Relaxed structures: CdS

In CdS, one Cd atom in 16 was replaced by Na, Zr or Hf. All runs used one cell of 32 atoms, in which the atoms and the lattice relaxed.

Na substituting for Cd in CdS (F-43m), 1 in 16, relaxed in r2SCAN:
{"group": "I-43m", "cell": {"a": 11.775}, "sites": [["Cd", "6b", 0, 0, 0.5], ["Cd", "24g", 0.0018, 0.2502, 0.2502], ["Na", "2a", 0, 0, 0], ["S", "8c", 0.1306, 0.1306, 0.1306], ["S", "24g", 0.1241, 0.1241, 0.6256]]}

Na substituting for Cd in CdS (F-43m), 1 in 16, relaxed in PBEsol:
{"group": "I-43m", "cell": {"a": 11.67}, "sites": [["Cd", "6b", 0, 0, 0.5], ["Cd", "24g", 0.0018, 0.2504, 0.2504], ["Na", "2a", 0, 0, 0], ["S", "8c", 0.131, 0.131, 0.131], ["S", "24g", 0.124, 0.124, 0.6258]]}

Zr substituting for Cd in CdS (F-43m), 1 in 16, spin-polarized, relaxed in r2SCAN:
{"group": "I-43m", "cell": {"a": 11.799}, "sites": [["Cd", "6b", 0, 0, 0.5], ["Cd", "24g", 0.0004, 0.2517, 0.7483], ["S", "8c", 0.123, 0.123, 0.123], ["S", "24g", 0.1248, 0.1248, 0.6255], ["Zr", "2a", 0, 0, 0]]}

Zr substituting for Cd in CdS (F-43m), 1 in 16, spin-polarized, relaxed in PBEsol:
{"group": "I-43m", "cell": {"a": 11.7}, "sites": [["Cd", "6b", 0, 0, 0.5], ["Cd", "24g", 0.0012, 0.2519, 0.7481], ["S", "8c", 0.1219, 0.1219, 0.1219], ["S", "24g", 0.1249, 0.1249, 0.6253], ["Zr", "2a", 0, 0, 0]]}

Hf substituting for Cd in CdS (F-43m), 1 in 16, spin-polarized, relaxed in r2SCAN:
{"group": "I-43m", "cell": {"a": 11.808}, "sites": [["Cd", "6b", 0, 0, 0.5], ["Cd", "24g", 0.0014, 0.2518, 0.7482], ["Hf", "2a", 0, 0, 0], ["S", "8c", 0.1197, 0.1197, 0.1197], ["S", "24g", 0.1251, 0.1251, 0.6253]]}

Hf substituting for Cd in CdS (F-43m), 1 in 16, spin-polarized, relaxed in PBEsol:
{"group": "I-43m", "cell": {"a": 11.707}, "sites": [["Cd", "6b", 0, 0, 0.5], ["Cd", "24g", 0.0019, 0.2521, 0.7479], ["Hf", "2a", 0, 0, 0], ["S", "8c", 0.1195, 0.1195, 0.1195], ["S", "24g", 0.1251, 0.1251, 0.6252]]}
